Relaxed structures: AgInSn

Films of AgInSn with (11-20) faces were cut to different thicknesses. Each has the bulk's composition, and bare surfaces. The in-plane lattice was held at the bulk's, and all atoms relaxed.

AgInSn (P3m1), relaxed in PBE (VASP):
{"group": "P3m1", "cell": {"a": 3.385, "c": 7.268}, "sites": [["Ag", "1c", "2/3", "1/3", 0.3351], ["In", "1b", "1/3", "2/3", 0.6456], ["Sn", "1a", 0, 0, 0.0193]]}

The (11-20) surface of AgInSn (P3m1), 5.1 Å film, relaxed in PBE (VASP):
9
Lattice="7.2673 0 0 0 5.8628 0 0 0 16.3893" pbc="T T F"
In 4.731 0.887 6.352
Sn 0.127 2.99 6.575
Ag 2.405 4.934 6.804
Sn 0.016 0.174 8.195
Ag 2.467 1.939 8.195
In 4.793 3.717 8.195
Ag 2.405 4.934 9.586
Sn 0.127 2.99 9.814
In 4.731 0.887 10.037

The (11-20) surface of AgInSn (P3m1), 6.8 Å film, relaxed in PBE (VASP):
12
Lattice="7.2673 0 0 0 5.8628 0 0 0 18.084" pbc="T T F"
In 4.79 0.488 6.329
Sn 0.049 3.419 6.649
Ag 2.449 1.948 7.52
Ag 2.449 4.893 7.51
Sn 0.074 0.489 8.129
In 4.724 3.42 8.266
In 4.724 0.489 9.818
Sn 0.074 3.42 9.955
Ag 2.449 1.961 10.574
Ag 2.449 4.88 10.564
Sn 0.049 0.488 11.435
In 4.79 3.42 11.755

The (11-20) surface of AgInSn (P3m1), 8.5 Å film, relaxed in PBE (VASP):
15
Lattice="7.2673 0 0 0 5.8628 0 0 0 19.7787" pbc="T T F"
Sn 0.661 3.322 6.404
In 4.293 0.391 6.461
Sn 0.082 0.391 7.117
In 5.141 3.322 8.002
Ag 2.566 1.888 8.322
Ag 2.566 4.756 8.322
Ag 0.537 0.391 9.889
In 4.788 0.391 9.889
Sn 0.392 3.322 9.889
Ag 2.566 1.888 11.457
Ag 2.566 4.756 11.457
In 5.141 3.322 11.777
Sn 0.082 0.391 12.662
In 4.293 0.391 13.317
Sn 0.661 3.322 13.375
